Computed properties of Zr2WCr2Mo (C2/m)

This crystal was modelled from Zr2WMo3 (R-3m) by replacing 66.7% of the Mo by Cr in an ordered pattern.

The geometry is from r2SCAN (VASP, 450 eV cutoff) under symmetry constraints. Values from PBEsol (VASP), the machine-learned potential PET-OMat-S and TM (VASP) follow a separate relaxation.

Computing times, on virtual CPUs of a shared Intel Xeon server
Method | k-points | One run
r2SCAN (VASP) | 9×9×9 | 3.5 min on 4 CPUs
PBEsol (VASP) | 9×9×9 | 1.9 min on 4 CPUs
rSCAN (VASP) | 9×9×9 | 5.3 min on 4 CPUs
TM (VASP) | 9×9×9 | 5.6 min on 8 CPUs
PET-OMat-S | n/a | under 1 s on 1 CPU
One run is the wall time to compute the 6-atom cell from scratch, at fixed geometry with those k-points, plus any analysis of its bands, orbitals and charges, which differs between methods.

The properties listed below are for a state with no moment on Cr. TM is Tao and Mo's meta-GGA, which comes from an expansion of the density matrix. The density of states is a broadened average over interpolated bands, and can be 20% or more from the value at the Fermi level itself.

Formation energy (eV/atom): r2SCAN gives 0.043, PBEsol gives −0.065, PET-OMat-S gives −0.069, TM gives −0.032
Volume per atom (Å³): r2SCAN gives 16.68, PBEsol gives 16.32, PET-OMat-S gives 16.86, TM gives 16.54
Bulk modulus (GPa): PET-OMat-S gives 177
Density of states within 0.4 eV of E_F (states/eV per atom): r2SCAN gives 0.66, PBEsol gives 0.72, TM gives 0.71

It has no band gap in r2SCAN.

At 0 K, PET-OMat-S finds no imaginary vibration in a supercell of 48 atoms. In r2SCAN it is unstable against its elements.

The crystal is monoclinic (C2/m). Its primitive cell in POSCAR format:
Zr2WCr2Mo
1.0
2.6435 1.5262 4.3347
-2.5507 1.5083 4.2843
0.0309 -2.9632 4.2843
Zr Cr Mo W
2 2 1 1
Direct
0.3728 0.3773 0.3773
0.6272 0.6227 0.6227
0 0 0.5
0 0.5 0
0.5 0 0
0 0 0